Relaxed structures: SnBiSbSe4

In a sheet of SnBiSbSe4, one Bi atom in 4 was replaced by Ge or Cd. All runs used one cell of 28 atoms, in which the atoms and the in-plane lattice relaxed.

A sheet of SnBiSbSe4, relaxed in r2SCAN (VASP):
28
Lattice="8.2687 0 0 -4.1343 7.1609 0 0 0 23.4789" pbc="T T F"
Se 0 0 6.52
Se 4.134 0 6.52
Se -2.067 3.58 6.52
Se 2.067 3.58 6.52
Sb 2.067 1.193 7.99
Sb 6.202 1.193 7.99
Sb 0 4.774 7.99
Sb 4.134 4.774 7.99
Se 0 2.387 9.871
Se 4.134 2.387 9.871
Se -2.067 5.967 9.871
Se 2.067 5.967 9.871
Sn 0 0 11.641
Sn 4.134 0 11.641
Sn -2.067 3.58 11.641
Sn 2.067 3.58 11.641
Se 2.067 1.193 13.432
Se 6.202 1.193 13.432
Se 0 4.774 13.432
Se 4.134 4.774 13.432
Bi 0 2.387 15.41
Bi 4.134 2.387 15.41
Bi -2.067 5.967 15.41
Bi 2.067 5.967 15.41
Se 0 0 16.962
Se 4.134 0 16.962
Se -2.067 3.58 16.962
Se 2.067 3.58 16.962

Ge substituting for Bi in a sheet of SnBiSbSe4, 1 in 4, relaxed in r2SCAN (VASP):
28
Lattice="8.2075 0 0 -4.1037 7.1079 0 0 0 23.4789" pbc="T T F"
Se 4.104 0 6.503
Se 2.091 3.576 6.533
Se 6.117 3.576 6.533
Se 4.104 7.063 6.533
Sb 2.066 1.177 8.014
Sb 6.142 1.177 8.014
Sb 4.104 4.739 8.045
Sb 0 4.755 8.014
Se 4.104 2.338 9.886
Se 0 2.369 9.869
Se -2.025 5.939 9.886
Se 2.025 5.939 9.886
Sn 0 0.006 11.657
Sn -2.047 3.551 11.657
Sn 2.047 3.551 11.657
Sn 4.104 0 11.773
Se 2.085 1.166 13.375
Se 6.123 1.166 13.375
Se 4.104 4.739 13.429
Se 0 4.777 13.375
Bi 4.104 2.362 15.412
Bi -2.046 5.927 15.412
Bi 2.046 5.927 15.412
Ge 0 2.369 15.47
Se 0 0.169 16.869
Se -1.905 3.469 16.869
Se 1.905 3.469 16.869
Se 4.104 0 16.978

Ge substituting for Bi in a sheet of SnBiSbSe4, 1 in 4, relaxed in PBEsol (GPAW):
28
Lattice="8.1085 0 0 -4.0543 7.0222 0 0 0 23.4789" pbc="T T F"
Se 4.054 0 6.53
Se 2.061 3.531 6.564
Se 6.048 3.531 6.564
Se 4.054 6.983 6.564
Sb 2.036 1.165 8.052
Sb 6.072 1.165 8.052
Sb 0 4.692 8.052
Sb 4.054 4.681 8.098
Se 0 2.341 9.878
Se 4.054 2.311 9.91
Se -2.001 5.867 9.91
Se 2.001 5.867 9.91
Sn 0 0.006 11.662
Sn -2.022 3.508 11.662
Sn 2.022 3.508 11.662
Sn 4.054 0 11.779
Se 2.021 1.174 13.397
Se 6.087 1.174 13.397
Se 0 4.675 13.397
Se 4.054 4.681 13.406
Ge 0 2.341 15.323
Bi 4.054 2.332 15.378
Bi -2.02 5.856 15.378
Bi 2.02 5.856 15.378
Se 0 0.203 16.812
Se -1.851 3.41 16.812
Se 1.851 3.41 16.812
Se 4.054 0 16.965

Cd substituting for Bi in a sheet of SnBiSbSe4, 1 in 4, relaxed in r2SCAN (VASP):
28
Lattice="8.2265 0 0 -4.1133 7.1244 0 0 0 23.4789" pbc="T T F"
Se 4.113 0 6.538
Se 2.08 3.576 6.533
Se 6.146 3.576 6.533
Se 4.113 7.097 6.533
Sb 2.071 1.179 8.042
Sb 6.155 1.179 8.042
Sb 4.113 4.75 7.996
Sb 0 4.766 8.042
Se 4.113 2.342 9.869
Se 0 2.375 9.894
Se -2.029 5.953 9.869
Se 2.029 5.953 9.869
Sn 0 0.02 11.683
Sn 4.113 0 11.675
Sn -2.039 3.552 11.683
Sn 2.039 3.552 11.683
Se 1.967 1.239 13.378
Se 6.259 1.239 13.378
Se 0 4.646 13.378
Se 4.113 4.75 13.39
Bi 4.113 2.392 15.417
Bi -2.072 5.928 15.417
Bi 2.072 5.928 15.417
Cd 0 2.375 15.473
Se 0 0.003 16.869
Se -2.054 3.561 16.869
Se 2.054 3.561 16.869
Se 4.113 0 16.967

Cd substituting for Bi in a sheet of SnBiSbSe4, 1 in 4, relaxed in PBEsol (GPAW):
28
Lattice="8.1254 0 0 -4.0627 7.0368 0 0 0 23.4789" pbc="T T F"
Se 4.063 0 6.548
Se 2.047 3.527 6.564
Se 6.079 3.527 6.564
Se 4.063 7.019 6.564
Sb 2.042 1.167 8.062
Sb 6.083 1.167 8.062
Sb 0 4.704 8.062
Sb 4.063 4.691 8.081
Se 0 2.346 9.885
Se 4.063 2.324 9.895
Se -2.013 5.875 9.895
Se 2.013 5.875 9.895
Sn 0 0.016 11.659
Sn 4.063 0 11.737
Sn -2.018 3.511 11.659
Sn 2.018 3.511 11.659
Se 1.947 1.222 13.387
Se 6.179 1.222 13.387
Se 0 4.594 13.387
Se 4.063 4.691 13.36
Bi 4.063 2.36 15.356
Bi -2.044 5.857 15.356
Bi 2.044 5.857 15.356
Cd 0 2.346 15.479
Se 0 0.007 16.84
Se -2.025 3.515 16.84
Se 2.025 3.515 16.84
Se 4.063 0 16.925
